Relaxed structures: Li4TeO5

In Li4TeO5, one O atom in 20 (site 5 of 5) was replaced by N, F or S. All runs used one cell of 40 atoms, in which the atoms and the lattice relaxed.

Li4TeO5 (P-1), relaxed in HSE06:
{"group": "P-1", "cell": {"a": 5.105, "b": 5.185, "c": 7.727, "alpha": 107.33, "beta": 102.27, "gamma": 101.89}, "sites": [["Li", "1a", 0, 0, 0], ["Li", "1f", 0.5, 0, 0.5], ["Li", "2i", 0.078, 0.1986, 0.6808], ["Li", "2i", 0.2057, 0.3817, 0.3953], ["Li", "2i", 0.27, 0.6089, 0.115], ["O", "2i", 0.0772, 0.611, 0.8473], ["O", "2i", 0.1636, 0.8198, 0.5742], ["O", "2i", 0.284, 0.0097, 0.2493], ["O", "2i", 0.3679, 0.1647, 0.9555], ["O", "2i", 0.449, 0.4444, 0.6715], ["Te", "2i", 0.3907, 0.7909, 0.7891]]}

N substituting for O (site 5 of 5) in Li4TeO5 (P-1), 1 in 20, spin-polarized, relaxed in HSE06:
40
Lattice="4.054 5.1006 0.0245 2.7211 -2.3817 -7.0891 -6.2172 5.0923 0.0719" pbc="T T T"
Li -3.494 2.718 -7.006
Li 1.644 2.697 -7.039
O -0.144 1.778 -6.695
O 4.996 1.756 -6.736
Li 3.257 0.421 -6.232
Li 2.184 5.514 -6.192
O 1.655 -0.827 -5.989
O 0.558 4.295 -5.949
Te 4.195 3.205 -5.566
Te -0.936 3.204 -5.539
O -2.452 2.088 -5.283
O 2.678 2.091 -5.298
Li 0.889 0.835 -4.788
Li -0.147 5.933 -4.794
O -1.805 4.638 -4.695
O 3.34 4.64 -4.727
Li -3.512 3.538 -4.256
Li 1.646 3.596 -4.251
O -0.099 2.501 -4.011
O -1.184 7.547 -3.993
Li 3.348 1.348 -3.553
Li -1.822 1.484 -3.42
O 1.702 0.283 -2.989
O 0.659 5.349 -2.951
Li -0.962 4.245 -2.779
Li 4.044 4.268 -2.776
N -2.734 3.113 -2.304
O 2.371 3.176 -2.295
Li 0.734 1.89 -2.235
Li -0.544 6.896 -2.231
O -2.114 5.707 -1.729
O 3.03 5.715 -1.707
Te -3.645 4.598 -1.437
Te 1.515 4.61 -1.446
O 0.013 3.533 -1.042
O -1.074 8.583 -1.008
Li -1.548 2.291 -0.764
Li -2.706 7.397 -0.734
O -4.425 6.04 -0.26
O 0.715 6.049 -0.272

N substituting for O (site 5 of 5) in Li4TeO5 (P-1), 1 in 20, spin-polarized, relaxed in PBEsol:
40
Lattice="4.0683 5.095 0.0159 2.6882 -2.3334 -7.0977 -6.2071 5.0614 0.0227" pbc="T T T"
Li 2.688 -2.321 -7.082
O 4.986 1.766 -6.755
O -0.154 1.774 -6.734
Li 3.251 0.454 -6.268
Li 2.196 5.526 -6.264
O 1.64 -0.779 -6.003
O 0.557 4.319 -5.992
Te -0.957 3.219 -5.575
Te 4.176 3.242 -5.578
O -2.491 2.094 -5.326
O 2.642 2.117 -5.317
Li 0.892 0.872 -4.818
Li -0.138 5.953 -4.848
O -1.828 4.673 -4.724
O 3.316 4.695 -4.735
Li -3.534 3.567 -4.287
Li 1.62 3.634 -4.275
O -0.113 2.518 -4.024
O -1.188 7.555 -4.032
Li 3.335 1.387 -3.549
Li -1.814 1.465 -3.468
O 1.692 0.298 -3.014
O 0.667 5.342 -3.006
Li -0.961 4.216 -2.818
Li 4.067 4.245 -2.8
N -2.729 3.079 -2.361
O 2.384 3.147 -2.332
Li -0.517 6.884 -2.269
Li 0.71 1.882 -2.239
O -2.085 5.698 -1.774
O 3.061 5.713 -1.732
Te -3.632 4.572 -1.495
Te 1.528 4.6 -1.477
O 0.004 3.52 -1.065
O -1.07 8.544 -1.063
Li -1.586 2.292 -0.771
Li -2.713 7.375 -0.762
O -4.426 6.037 -0.307
O 0.718 6.066 -0.297
Li -1.068 5.065 0.019

N substituting for O (site 5 of 5) in Li4TeO5 (P-1), 1 in 20, spin-polarized, relaxed in r2SCAN:
40
Lattice="4.0605 5.0851 0.0165 2.6844 -2.3308 -7.0852 -6.1987 5.0544 0.023" pbc="T T T"
Li -3.511 2.726 -7.051
Li 1.617 2.727 -7.064
O -0.161 1.78 -6.727
O 4.972 1.771 -6.747
Li 3.244 0.445 -6.253
Li 2.183 5.51 -6.249
O 1.633 -0.784 -5.991
O 0.551 4.306 -5.979
Te -0.956 3.214 -5.564
Te 4.169 3.233 -5.57
O -2.481 2.093 -5.317
O 2.643 2.114 -5.309
Li 0.898 0.871 -4.807
Li -0.132 5.943 -4.833
O -1.822 4.657 -4.717
O 3.314 4.678 -4.73
Li -3.531 3.56 -4.286
Li 1.617 3.626 -4.267
O -0.115 2.512 -4.025
O -1.192 7.546 -4.03
Li 3.323 1.39 -3.538
Li -1.81 1.456 -3.466
O 1.693 0.291 -3.004
O 0.667 5.327 -2.994
Li -0.961 4.218 -2.811
Li 4.057 4.24 -2.795
N -2.726 3.078 -2.352
O 2.376 3.147 -2.324
Li -0.535 6.87 -2.271
Li 0.699 1.877 -2.243
O -2.093 5.687 -1.769
O 3.048 5.699 -1.728
Te -3.632 4.57 -1.487
Te 1.523 4.591 -1.474
O 0.008 3.518 -1.064
O -1.068 8.541 -1.058
Li -1.565 2.292 -0.768
Li -2.703 7.368 -0.761
O -4.416 6.023 -0.3
O 0.721 6.046 -0.293

N substituting for O (site 5 of 5) in Li4TeO5 (P-1), 1 in 20, spin-polarized, relaxed in r2SCAN+rVV10:
40
Lattice="4.0533 5.0582 0.011 2.6544 -2.2907 -7.052 -6.1618 5.007 -0.0024" pbc="T T T"
Li -3.503 2.715 -7.045
Li 1.6 2.733 -7.046
O -0.166 1.775 -6.714
O 4.945 1.778 -6.723
Li 2.173 5.487 -6.253
Li 3.222 0.46 -6.239
O 1.613 -0.753 -5.967
O 0.547 4.296 -5.971
Te -0.961 3.208 -5.554
Te 4.142 3.24 -5.549
O -2.485 2.087 -5.313
O 2.617 2.122 -5.294
Li 0.901 0.889 -4.795
Li -0.12 5.925 -4.83
O -1.824 4.65 -4.706
O 3.288 4.685 -4.711
Li -3.526 3.555 -4.282
Li 1.598 3.626 -4.256
O -0.119 2.51 -4.014
O -1.185 7.513 -4.03
Li -1.789 1.425 -3.481
Li 3.305 1.4 -3.523
O 1.685 0.292 -3.001
O 0.674 5.292 -3.006
Li -0.949 4.183 -2.814
Li 4.054 4.208 -2.792
N -2.705 3.04 -2.367
O 2.375 3.118 -2.329
Li -0.524 6.824 -2.282
Li 0.683 1.863 -2.239
O -2.07 5.648 -1.779
O 3.053 5.667 -1.731
Te -3.607 4.533 -1.504
Te 1.527 4.564 -1.481
O 0.011 3.495 -1.068
O -1.054 8.482 -1.077
Li -1.56 2.282 -0.768
Li -2.682 7.319 -0.775
O -4.39 5.985 -0.319
O 0.725 6.019 -0.304

F substituting for O (site 5 of 5) in Li4TeO5 (P-1), 1 in 20, spin-polarized, relaxed in HSE06:
40
Lattice="4.0081 5.1376 0.043 2.8048 -2.5151 -7.1716 -6.2535 5.2135 0.1862" pbc="T T T"
Li 1.677 2.647 -7.05
Li 6.796 2.619 -7.106
O 5.007 1.685 -6.765
O -0.071 1.775 -6.558
Li 3.29 0.357 -6.258
O 1.729 -0.922 -6.065
Li 2.182 5.541 -6.146
O 0.573 4.323 -5.902
Te 4.227 3.16 -5.599
Te -0.888 3.199 -5.485
O 2.718 2.045 -5.314
O -2.417 2.084 -5.26
Li 0.89 0.824 -4.852
O -1.8 4.631 -4.664
O 3.365 4.589 -4.746
Li -0.173 5.946 -4.736
Li -3.448 3.517 -4.268
Li 1.676 3.573 -4.225
O -0.073 2.506 -3.949
O -1.162 7.622 -3.922
Li 3.413 1.29 -3.599
Li -1.782 1.426 -3.425
O 1.694 0.295 -3.042
O 0.613 5.369 -2.912
Li 3.99 4.284 -2.767
Li -1.065 4.261 -2.726
F -2.563 2.903 -2.477
Li 0.733 1.916 -2.261
O 2.315 3.204 -2.248
Li -0.473 6.99 -2.121
O 2.983 5.734 -1.675
O -2.111 5.846 -1.654
Te 1.454 4.638 -1.402
Te -3.725 4.774 -1.323
O -0.061 3.578 -0.986
O -1.196 8.711 -0.903
Li -1.535 2.252 -0.769
Li -2.737 7.517 -0.646
O 0.674 6.12 -0.243
O -4.471 6.163 -0.158

F substituting for O (site 5 of 5) in Li4TeO5 (P-1), 1 in 20, spin-polarized, relaxed in PBEsol:
40
Lattice="4.053 5.1137 0.0162 2.71 -2.3678 -7.1472 -6.2076 5.0991 0.054" pbc="T T T"
Li 1.62 2.743 -7.102
Li 0.545 7.831 -7.058
O 4.972 1.762 -6.794
O -0.105 1.783 -6.64
Li 3.276 0.446 -6.313
Li 2.195 5.56 -6.284
O 1.657 -0.797 -6.052
O 0.56 4.35 -5.983
Te -0.93 3.228 -5.555
Te 4.181 3.246 -5.611
O -2.478 2.107 -5.331
O 2.662 2.115 -5.339
Li 0.884 0.891 -4.897
O 3.314 4.691 -4.754
Li -0.137 5.966 -4.832
O -1.831 4.682 -4.72
Li -3.513 3.595 -4.351
Li 1.629 3.631 -4.269
O -0.104 2.533 -3.998
O -1.156 7.606 -4.034
Li -2.807 6.432 -3.558
Li 2.295 6.482 -3.514
O 1.69 0.297 -3.082
O 0.65 5.346 -3.008
Li -1.03 4.235 -2.804
Li 4.043 4.231 -2.808
F -2.583 2.892 -2.526
Li 0.692 1.915 -2.29
O 2.346 3.158 -2.318
Li -0.463 6.941 -2.217
O -2.054 5.778 -1.771
O 3.038 5.724 -1.735
Te 1.493 4.616 -1.472
Te -3.686 4.693 -1.449
O -0.044 3.547 -1.052
O -1.141 8.594 -1.044
Li -1.563 2.258 -0.763
Li -2.714 7.424 -0.742
O -4.446 6.107 -0.252
O 0.706 6.109 -0.294

F substituting for O (site 5 of 5) in Li4TeO5 (P-1), 1 in 20, spin-polarized, relaxed in r2SCAN:
40
Lattice="4.0285 5.1116 0.0249 2.7348 -2.4116 -7.1494 -6.2126 5.1306 0.0945" pbc="T T T"
Li 1.631 2.711 -7.08
Li 0.536 7.823 -7.01
O 4.968 1.736 -6.78
O -0.098 1.782 -6.607
Li 3.265 0.412 -6.29
Li 2.181 5.541 -6.237
O 1.676 -0.835 -6.05
O 0.56 4.335 -5.953
Te 4.185 3.215 -5.601
Te -0.917 3.216 -5.526
O -2.457 2.099 -5.308
O 2.672 2.092 -5.327
Li 0.895 0.875 -4.88
Li -0.141 5.957 -4.796
O -1.821 4.66 -4.698
O 3.322 4.652 -4.746
Li -3.484 3.56 -4.311
Li 1.636 3.611 -4.245
O -0.095 2.523 -3.981
O -1.163 7.606 -3.995
Li -1.76 1.38 -3.498
Li -2.813 6.447 -3.511
O 1.688 0.297 -3.062
O 0.637 5.335 -2.979
Li -1.045 4.227 -2.778
Li 4.017 4.236 -2.796
F -2.561 2.865 -2.534
Li 0.689 1.907 -2.278
O 2.328 3.165 -2.292
Li -0.463 6.947 -2.19
O 3.013 5.714 -1.714
O -2.074 5.798 -1.729
Te 1.475 4.614 -1.45
Te -3.695 4.718 -1.409
O -0.054 3.553 -1.03
O -1.164 8.629 -0.997
Li -1.561 2.26 -0.774
Li -2.719 7.451 -0.71
O 0.693 6.104 -0.277
O -4.444 6.114 -0.225

F substituting for O (site 5 of 5) in Li4TeO5 (P-1), 1 in 20, spin-polarized, relaxed in r2SCAN+rVV10:
40
Lattice="4.0293 5.0798 0.0135 2.6865 -2.3424 -7.1063 -6.1639 5.0594 0.045" pbc="T T T"
Li 1.606 2.735 -7.066
Li 0.54 7.785 -7.028
O 4.932 1.761 -6.759
O -0.107 1.779 -6.608
Li 3.239 0.443 -6.276
Li 2.173 5.52 -6.261
O 1.641 -0.783 -6.019
O 0.554 4.325 -5.957
Te 4.15 3.237 -5.58
Te -0.926 3.211 -5.526
O -2.466 2.098 -5.314
O 2.639 2.114 -5.313
Li 0.895 0.903 -4.871
Li -0.124 5.938 -4.807
O -1.822 4.656 -4.699
O 3.289 4.674 -4.727
Li -3.488 3.572 -4.317
Li 1.611 3.62 -4.243
O -0.103 2.522 -3.981
O -1.154 7.569 -4.015
Li 3.366 1.354 -3.577
Li 2.293 6.419 -3.517
O 1.679 0.297 -3.061
O 0.652 5.293 -3.004
Li -1.027 4.192 -2.797
Li 4.023 4.198 -2.799
F -2.546 2.83 -2.553
Li 0.665 1.893 -2.278
O 2.334 3.129 -2.308
Li -0.448 6.891 -2.22
O -2.041 5.745 -1.76
O 3.023 5.68 -1.727
Te 1.486 4.581 -1.47
Te -3.658 4.662 -1.449
O -0.044 3.524 -1.049
O -1.131 8.548 -1.042
Li -1.562 2.255 -0.773
Li -2.688 7.382 -0.739
O -4.408 6.057 -0.261
O 0.706 6.067 -0.297

S substituting for O (site 5 of 5) in Li4TeO5 (P-1), 1 in 20, relaxed in HSE06:
40
Lattice="4.039 5.1325 0.0271 2.7483 -2.4294 -7.1912 -6.3247 5.228 0.0447" pbc="T T T"
Li 1.615 2.708 -7.134
O -0.212 1.864 -6.856
O 4.998 1.762 -6.808
Li 2.139 5.582 -6.388
Li 3.375 0.427 -6.291
O 1.649 -0.849 -6.042
O 0.534 4.349 -6.041
Te 4.161 3.209 -5.637
Te -0.963 3.252 -5.637
O -2.486 2.125 -5.412
O 2.652 2.092 -5.348
Li 0.959 0.837 -4.876
Li -0.22 6.054 -4.907
O -1.819 4.713 -4.836
O 3.302 4.672 -4.81
Li -3.585 3.64 -4.512
Li 1.556 3.669 -4.322
O -0.089 2.447 -4.18
O -1.329 7.707 -4.079
Li 2.403 6.252 -3.753
Li 3.185 1.591 -3.449
O 1.664 0.351 -2.977
O 0.67 5.261 -3.034
Li -1.109 4.557 -2.902
Li 4.042 4.293 -2.755
S -2.755 3.006 -2.416
Li 0.629 1.966 -2.315
O 2.354 3.19 -2.283
Li -0.813 7.146 -2.228
O -2.247 5.935 -1.752
O 3 5.728 -1.719
Te 1.477 4.637 -1.451
Te -3.777 4.806 -1.453
O 0.006 3.554 -0.997
O -1.26 8.849 -1.011
Li -1.429 2.24 -0.658
Li -2.879 7.572 -0.683
O 0.665 6.064 -0.237
O -4.512 6.205 -0.239
Li -2.26 10.293 0.068

S substituting for O (site 5 of 5) in Li4TeO5 (P-1), 1 in 20, relaxed in r2SCAN:
40
Lattice="4.0495 5.1326 0.0201 2.7335 -2.4024 -7.1906 -6.3101 5.2037 0.0258" pbc="T T T"
Li 1.609 2.729 -7.149
Li 0.495 7.874 -7.143
O -0.21 1.861 -6.862
O 5 1.767 -6.817
Li 2.15 5.584 -6.412
Li 3.366 0.441 -6.306
O 0.543 4.361 -6.054
O 1.646 -0.825 -6.046
Te 4.157 3.227 -5.642
Te -0.967 3.262 -5.643
O -2.5 2.129 -5.424
O 2.639 2.105 -5.354
Li 0.962 0.856 -4.886
Li -0.201 6.062 -4.919
O -1.822 4.734 -4.839
O 3.301 4.7 -4.811
Li -3.589 3.655 -4.516
Li 1.558 3.674 -4.33
O -0.088 2.457 -4.179
O -1.317 7.709 -4.09
Li 2.418 6.249 -3.774
Li 3.193 1.592 -3.457
O 0.677 5.263 -3.062
O 1.665 0.35 -2.994
Li -1.096 4.539 -2.91
Li 4.056 4.283 -2.775
S -2.742 2.982 -2.438
Li 0.622 1.96 -2.322
O 2.363 3.175 -2.306
Li -0.792 7.122 -2.243
O -2.225 5.92 -1.767
O 3.025 5.73 -1.734
Te 1.489 4.634 -1.473
Te -3.765 4.787 -1.474
O 0.002 3.557 -1.014
O -1.249 8.824 -1.034
Li -1.435 2.245 -0.658
Li -2.863 7.559 -0.698
O -4.507 6.201 -0.259
O 0.672 6.075 -0.25

S substituting for O (site 5 of 5) in Li4TeO5 (P-1), 1 in 20, relaxed in r2SCAN+rVV10:
40
Lattice="4.0409 5.106 0.0162 2.7089 -2.3698 -7.1602 -6.2741 5.1589 0.0092" pbc="T T T"
Li 1.594 2.732 -7.133
Li 0.495 7.845 -7.128
O -0.212 1.849 -6.842
O 4.978 1.766 -6.796
Li 2.143 5.553 -6.404
Li 3.342 0.445 -6.293
O 1.636 -0.805 -6.026
O 0.542 4.346 -6.041
Te 4.136 3.224 -5.622
Te -0.969 3.252 -5.626
O -2.502 2.122 -5.414
O 2.618 2.104 -5.339
Li 0.964 0.869 -4.875
Li -0.181 6.04 -4.909
O -1.821 4.726 -4.822
O 3.281 4.695 -4.795
Li -3.583 3.657 -4.497
Li 1.548 3.661 -4.317
O -0.091 2.452 -4.16
O -1.305 7.671 -4.081
Li 2.419 6.211 -3.778
Li 3.182 1.589 -3.445
O 0.68 5.236 -3.069
O 1.659 0.345 -2.996
Li -1.084 4.505 -2.909
Li 4.052 4.25 -2.779
S -2.721 2.946 -2.446
Li 0.604 1.941 -2.317
O 2.36 3.15 -2.312
Li -0.774 7.067 -2.251
O -2.2 5.877 -1.769
O 3.029 5.7 -1.735
Te 1.491 4.609 -1.479
Te -3.742 4.745 -1.484
O 0.001 3.538 -1.02
O -1.234 8.76 -1.046
Li -1.432 2.241 -0.655
Li -2.835 7.514 -0.707
O 0.675 6.05 -0.256
O -4.484 6.164 -0.272
